Relaxed structures: Mn6C2O

The C and O atoms of Mn6C2O were arranged in different patterns on the sites that they share. All patterns used one cell of 18 atoms with 6 of these sites, and the atoms and the lattice relaxed.

Mn6C2O (P-421m), spin-polarized, relaxed in PBEsol:
{"group": "P-42_1m", "cell": {"a": 4.543, "c": 8.511}, "sites": [["C", "2c", 0, 0.5, 0.4169], ["C", "2c", 0, 0.5, 0.7507], ["Mn", "4e", 0.202, 0.702, 0.5838], ["Mn", "4e", 0.2054, 0.7054, 0.9163], ["Mn", "4e", 0.2055, 0.7055, 0.2496], ["O", "2c", 0, 0.5, 0.083]]}

Mn6C2O (Cmmm), spin-polarized, relaxed in PBEsol:
{"group": "Cmmm", "cell": {"a": 6.351, "b": 6.557, "c": 8.533}, "sites": [["C", "2a", 0, 0, 0], ["C", "2c", 0, 0.5, 0.5], ["C", "4k", 0, 0, 0.3328], ["Mn", "4h", 0.2023, 0, 0.5], ["Mn", "4i", 0, 0.2854, 0], ["Mn", "8n", 0, 0.2938, 0.3348], ["Mn", "8o", 0.2011, 0, 0.1676], ["O", "4l", 0, 0.5, 0.1653]]}
